Crystal record: ScGaCS (R3m)

ScGaCS was modelled from InGaCS (R3m; itself made from InP by substitution) by replacing In by Sc.

How was it computed?
We optimised the atoms and lattice with plane-wave PBEsol in VASP, keeping the symmetry. For comparison we relaxed it with the machine-learned potential PET-MAD-S 1.6 and r2SCAN (GPAW).

Computing times, on virtual CPUs of a shared server
Method | k-points | One run
PBEsol (VASP) | 8×8×8 | not given
r2SCAN (GPAW) | 8×8×8 | 5.1 min on 4 CPUs
PET-MAD-S 1.6 | n/a | under 1 s on 1 CPU
One run is the wall time to compute the 4-atom cell from scratch, at fixed geometry with those k-points, plus any analysis of its bands, orbitals and charges, which differs between methods.

A machine-learned potential finds that this structure, once disturbed, distorts and gains at least 326 meV per atom. The formation energy's elemental references include diamond-cubic C and the S8 molecule.

Where are the atoms?
The crystal is trigonal (R3m). Its primitive cell in POSCAR format:
ScGaCS
1.0
-3.5397 0 0
-1.7699 -3.0655 0
1.7699 1.0218 6.3847
C S Ga Sc
1 1 1 1
Direct
0.8697 0.8697 0.6092
0.3818 0.3818 0.1454
0.5187 0.5187 0.556
0.9798 0.9798 0.9394

What does the calculation predict?
Property | PBEsol | PET-MAD-S 1.6 | r2SCAN
Band gap (eV) | 0.33 | n/a | 0.70
Formation energy (eV/atom) | −0.373 | −0.527 | n/a
Volume per atom (Å³) | 17.32 | 17.92 | 17.91
Harmonic-mean electron mass (m_e) | 1.054 | n/a | n/a
Harmonic-mean hole mass (m_e) | 0.41 | n/a | n/a

In PBEsol the gap is indirect; the conduction edge is mainly Sc d. In GPAW, PBEsol gives a band gap of 0.44 eV and a harmonic-mean electron mass of 1.141 m_e. Local-orbital PW91 in the program SIESTA disagrees on the harmonic-mean electron mass, giving 1.324 m_e.

What is known of its stability?
At 0 K, PBEsol finds it unstable against strain, though PBEsol in the program GPAW finds no imaginary vibration at the zone centre.